Hf3ZrSe7Te (Cm)

The starting structure is that of HfSe2 (P-3m1), with 1/4 of the Hf replaced by Zr and 1/8 of the Se replaced by Te in one ordered arrangement.

How was it computed?
Structure relaxed by PBE+D3(BJ) in the program VASP.

Computing times, on virtual CPUs of a shared server
Method | k-points | One run
PBE+D3(BJ) (VASP) | 9×9×9 | 4.7 min on 12 CPUs
One run is the wall time to compute the 12-atom cell from scratch, at fixed geometry with those k-points, plus any analysis of its bands, orbitals and charges, which differs between methods.

The density of states is a broadened average over interpolated bands, and can be 20% or more from the value at the Fermi level itself.

Where are the atoms?
data_Hf3ZrSe7Te
_symmetry_space_group_name_H-M 'Cm'
_symmetry_Int_Tables_number 8
_cell_length_a 13.957
_cell_length_b 3.728
_cell_length_c 12.967
_cell_angle_alpha 90
_cell_angle_beta 117.76
_cell_angle_gamma 90
loop_
_atom_site_label
_atom_site_fract_x
_atom_site_fract_y
_atom_site_fract_z
Se1 0.8752 0 0.2721
Se2 0.1301 0 0.232
Se3 0.3721 0 0.5174
Se4 0.6316 0 0.4852
Se5 0.872 0 0.7662
Se6 0.1283 0 0.7306
Se7 0.629 0 0.9781
Zr1 0.0037 0 0.9996
Te1 0.352 0 0.0125
Hf1 0.506 0 0.2573
Hf2 0.0016 0 0.5014
Hf3 0.4985 0 0.7475

What does the calculation predict?
Method | Formation energy (eV/atom) | Volume per atom (Å³) | Density of states within 0.4 eV of E_F (states/eV per atom)
PBE+D3(BJ) | −1.273 | 24.88 | 0.15

It has no band gap in PBE+D3(BJ), and the states at the Fermi level are mainly Se p and Hf d.